Relaxed structures: TaWCo6

In TaWCo6, every W atom was replaced by Ti, Nb or Mo. Each began in the structure of TaWCo6, and the atoms and the lattice relaxed within its symmetry.

TaWCo6 (P4/mmm), relaxed in vdW-DF3-opt2 (Quantum ESPRESSO):
{"group": "P4/mmm", "cell": {"a": 3.582, "c": 7.162}, "sites": [["Co", "1c", 0.5, 0.5, 0], ["Co", "1d", 0.5, 0.5, 0.5], ["Co", "4i", 0, 0.5, 0.2557], ["Ta", "1a", 0, 0, 0], ["W", "1b", 0, 0, 0.5]]}

TaWCo6 (P4/mmm), relaxed in LDA (GPAW):
{"group": "P4/mmm", "cell": {"a": 3.542, "c": 7.083}, "sites": [["Co", "1c", 0.5, 0.5, 0], ["Co", "1d", 0.5, 0.5, 0.5], ["Co", "4i", 0, 0.5, 0.2558], ["Ta", "1a", 0, 0, 0], ["W", "1b", 0, 0, 0.5]]}

TaWCo6 (P4/mmm), relaxed in r2SCAN+rVV10 (VASP):
{"group": "P4/mmm", "cell": {"a": 3.571, "c": 7.136}, "sites": [["Co", "1c", 0.5, 0.5, 0], ["Co", "1d", 0.5, 0.5, 0.5], ["Co", "4i", 0, 0.5, 0.2565], ["Ta", "1a", 0, 0, 0], ["W", "1b", 0, 0, 0.5]]}

TaTiCo6 (P4/mmm), relaxed in r2SCAN (our DFT code):
{"group": "P4/mmm", "cell": {"a": 3.572, "c": 7.138}, "sites": [["Co", "1c", 0.5, 0.5, 0], ["Co", "1d", 0.5, 0.5, 0.5], ["Co", "4i", 0, 0.5, 0.2536], ["Ta", "1a", 0, 0, 0], ["Ti", "1b", 0, 0, 0.5]]}

TaTiCo6 (P4/mmm), relaxed in r2SCAN+rVV10 (VASP):
{"group": "P4/mmm", "cell": {"a": 3.566, "c": 7.124}, "sites": [["Co", "1c", 0.5, 0.5, 0], ["Co", "1d", 0.5, 0.5, 0.5], ["Co", "4i", 0, 0.5, 0.2539], ["Ta", "1a", 0, 0, 0], ["Ti", "1b", 0, 0, 0.5]]}

TaNbCo6 (P4/mmm), relaxed in r2SCAN (our DFT code):
{"group": "P4/mmm", "cell": {"a": 3.601, "c": 7.201}, "sites": [["Co", "1c", 0.5, 0.5, 0], ["Co", "1d", 0.5, 0.5, 0.5], ["Co", "4i", 0, 0.5, 0.25], ["Nb", "1b", 0, 0, 0.5], ["Ta", "1a", 0, 0, 0]]}

TaNbCo6 (P4/mmm), relaxed in r2SCAN+rVV10 (VASP):
{"group": "P4/mmm", "cell": {"a": 3.6, "c": 7.199}, "sites": [["Co", "1c", 0.5, 0.5, 0], ["Co", "1d", 0.5, 0.5, 0.5], ["Co", "4i", 0, 0.5, 0.2492], ["Nb", "1b", 0, 0, 0.5], ["Ta", "1a", 0, 0, 0]]}

TaMoCo6 (P4/mmm), relaxed in r2SCAN (our DFT code):
{"group": "P4/mmm", "cell": {"a": 3.576, "c": 7.153}, "sites": [["Co", "1c", 0.5, 0.5, 0], ["Co", "1d", 0.5, 0.5, 0.5], ["Co", "4i", 0, 0.5, 0.2565], ["Mo", "1b", 0, 0, 0.5], ["Ta", "1a", 0, 0, 0]]}

TaMoCo6 (P4/mmm), relaxed in vdW-DF3-opt2 (Quantum ESPRESSO):
{"group": "P4/mmm", "cell": {"a": 3.577, "c": 7.156}, "sites": [["Co", "1c", 0.5, 0.5, 0], ["Co", "1d", 0.5, 0.5, 0.5], ["Co", "4i", 0, 0.5, 0.2565], ["Mo", "1b", 0, 0, 0.5], ["Ta", "1a", 0, 0, 0]]}

TaMoCo6 (P4/mmm), relaxed in LDA (GPAW):
{"group": "P4/mmm", "cell": {"a": 3.537, "c": 7.076}, "sites": [["Co", "1c", 0.5, 0.5, 0], ["Co", "1d", 0.5, 0.5, 0.5], ["Co", "4i", 0, 0.5, 0.2566], ["Mo", "1b", 0, 0, 0.5], ["Ta", "1a", 0, 0, 0]]}

TaMoCo6 (P4/mmm), relaxed in r2SCAN+rVV10 (VASP):
{"group": "P4/mmm", "cell": {"a": 3.57, "c": 7.139}, "sites": [["Co", "1c", 0.5, 0.5, 0], ["Co", "1d", 0.5, 0.5, 0.5], ["Co", "4i", 0, 0.5, 0.2566], ["Mo", "1b", 0, 0, 0.5], ["Ta", "1a", 0, 0, 0]]}
